Relaxed structures: ZrTiS4

Biaxial strain was applied to ZrTiS4 in the (110) plane. Positive strain is tensile. The atoms and the rest of the lattice relaxed, so that the only stress is the imposed one.

ZrTiS4 (I-4m2), -1% biaxial strain in the (110) plane, relaxed in PBEsol (VASP):
{"group": "F222", "cell": {"a": 6.905, "b": 7.03, "c": 10.296}, "sites": [["S", "8g", 0, 0, 0.2446], ["S", "8h", 0.25, 0.25, 0.019], ["Ti", "4c", 0.25, 0.25, 0.25], ["Zr", "4a", 0, 0, 0]]}

ZrTiS4 (I-4m2), +1% biaxial strain in the (110) plane, relaxed in PBEsol (VASP):
{"group": "F222", "cell": {"a": 6.918, "b": 7.044, "c": 10.504}, "sites": [["S", "8g", 0, 0, 0.2405], ["S", "8h", 0.25, 0.25, 0.5232], ["Ti", "4d", 0.25, 0.25, 0.75], ["Zr", "4a", 0, 0, 0]]}

ZrTiS4 (I-4m2), +2% biaxial strain in the (110) plane, relaxed in PBEsol (VASP):
{"group": "F222", "cell": {"a": 6.863, "b": 7.114, "c": 10.608}, "sites": [["S", "8g", 0, 0, 0.2384], ["S", "8h", 0.25, 0.25, 0.5254], ["Ti", "4d", 0.25, 0.25, 0.75], ["Zr", "4a", 0, 0, 0]]}

ZrTiS4 (I-4m2), +2% biaxial strain in the (110) plane, other dimensions held, relaxed in PBEsol (VASP):
{"group": "F222", "cell": {"a": 6.974, "b": 7.114, "c": 10.608}, "sites": [["S", "8g", 0, 0, 0.2381], ["S", "8h", 0.25, 0.25, 0.5255], ["Ti", "4d", 0.25, 0.25, 0.75], ["Zr", "4a", 0, 0, 0]]}
